Computed properties of SrPbZr2O6 (I4mm)

This crystal was modelled from SrPbTi2O6 (I4mm; itself made from PbTiO3 by substitution) by replacing Ti by Zr.

Structure relaxed by PBE in the program VASP. Relaxed separately: the machine-learned potential MACE-MPA-0.

Computing times, on virtual CPUs of a shared server
Method | k-points | One run
PBE (VASP) | 7×7×7 | 5 min on 1 CPU
MACE-MPA-0 | n/a | under 1 s on 1 CPU
One run is the wall time to compute the 10-atom cell from scratch, at fixed geometry with those k-points, plus any analysis of its bands, orbitals and charges, which differs between methods.

A machine-learned potential finds that this structure, once disturbed, distorts and gains at least 21 meV per atom. Spin-orbit coupling is left out of the properties listed below, though the crystal holds Pb.

Property | Method and value
Band gap (eV) | PBE gives 3.35
Formation energy (eV/atom) | PBE gives −2.888, MACE-MPA-0 gives −2.970
Volume per atom (Å³) | PBE gives 14.82, MACE-MPA-0 gives 15.08
Harmonic-mean electron mass (m_e) | PBE gives 0.456

In PBE the gap is indirect; the valence edge is mainly O p; the conduction edge is mainly Pb p.

At 0 K, MACE-MPA-0 finds it unstable, with imaginary vibration at the zone centre (down to 106i cm⁻¹).

The crystal is tetragonal (I4mm). Its primitive cell in extended XYZ format, in Å:
10
Lattice="-2.9441 2.9441 4.2747 2.9441 -2.9441 4.2747 2.9441 2.9441 -4.2747" pbc="T T T"
O 1.453 -1.453 6.387
O 1.491 1.491 2.113
O 2.944 0 0.107
O -1.453 1.453 6.387
O 1.453 1.453 6.387
O 0 2.944 0.107
Zr 0 2.944 2.382
Zr 2.944 0 2.382
Sr 0 0 0.452
Pb 0 0 4.846

Sr has 8 O at 2.68 to 2.96 Å; Zr has 6 O at 2.00 to 2.28 Å; Pb has 4 O at 2.57 Å.